Gd3Ni3Sb4 (Fdd2)

The starting structure is that of Gd3Au3Sb4 (I-43d), with Au replaced by Ni.

Method
VASP relaxed the atoms and the lattice in PBE+U, with PBE PAW potentials (Ni_pv, Sb, Gd), a 520 eV cutoff, Gaussian smearing of 0.1 eV, U = 6 eV on Gd f and 4×4×4 k-points along the computed cell's own vectors. The spins are collinear and spin–orbit coupling is left out, so no moment has an orbital part. An atom's moment is the part within a sphere round it, so the atoms' moments needn't add up to the cell's. In a test, a search of spin orders like the one below ended with antiparallel spins for three in four known antiferromagnets, and with parallel ones for seven in eight ferromagnets.

Computing times, on virtual CPUs of a shared server
Method | k-points | Work | Runs | Total CPU time
PBE+U (VASP) | 4×4×4 | 1 cell of 20 atoms, relaxed | 6 | 82 h
A total includes any relaxation, mostly from another method's geometry, and further runs for band edges, spin states, other properties or references, whose cells and meshes can differ.

The relaxed crystal lies within 0.1 Å of the higher symmetry I-43d. In a test of crystals so near a higher symmetry, about one in twenty had stopped over 1 meV per atom short of its minimum. The PBE+U formation energy is against the pure elements, each relaxed by the same method, and has no fitted corrections. In a test on known compounds, such values lay typically 0.05 eV per atom from measured enthalpies, and over 0.18 in one case of ten. It doesn't show whether the crystal is stable against other compounds.

Structure
The crystal is orthorhombic (Fdd2). Its 20-atom cell in extended XYZ format, in Å:
20
Lattice="-4.7733 4.7779 4.7779 4.7733 -4.7683 4.7683 4.7733 4.7683 -4.7683" pbc="T T T"
Ni 2.387 3.579 -0.002
Ni 7.161 1.194 0.007
Ni 3.581 0.002 2.387
Ni 1.195 0.007 7.16
Ni 0.001 2.396 3.583
Ni 0.001 7.155 1.2
Sb -0.697 0.703 5.468
Sb 5.465 0.694 4.082
Sb 5.465 -0.689 0.691
Sb 4.076 4.08 4.083
Sb -1.695 3.08 1.7
Sb 6.463 3.079 -1.686
Sb -1.695 6.471 3.083
Sb 1.69 1.694 1.691
Gd -2.389 3.584 4.78
Gd 2.384 1.199 4.771
Gd 3.593 4.771 -2.382
Gd 1.206 4.776 2.391
Gd 4.771 -2.387 3.578
Gd 4.771 2.391 1.195

Spin moments in μB, in the same order of atoms:
PBE+U: 0.03 0.03 −0.01 0.01 −0.03 −0.03 0.00 0.00 0.00 0.00 0.00 0.00 0.00 0.00 6.92 6.92 6.91 −6.91 −6.92 −6.92

Results
Property | Method and value
Net spin moment of the 20-atom cell | PBE+U gives 0.00 μB
Formation energy | PBE+U gives −0.779 eV/atom
Volume | PBE+U gives 21.75 Å³ per atom

In PBE+U the state given has antiparallel spins that cancel, and no gap or one of under 0.1 eV. Its spins started with sizes of 7 μB on Gd. The crystal was first relaxed from a start with the spin of Gd opposed to those of the 3d metals, and two other patterns of signs were then tried at that geometry. The lower lay 5 meV per atom of Gd below the first state, so it was relaxed in its turn and is the one given. The first had parallel spins, with a net moment of 42.80 μB for this cell. So small a difference leaves the true order open. The relaxation kept the symmetry of the atoms and their starting spins. Any distortions of under 0.02 Å were then averaged out. The crystal started in the space group I-43d and ended in Fdd2. That change may belong to this one state at 0 K, and need not be seen in a sample.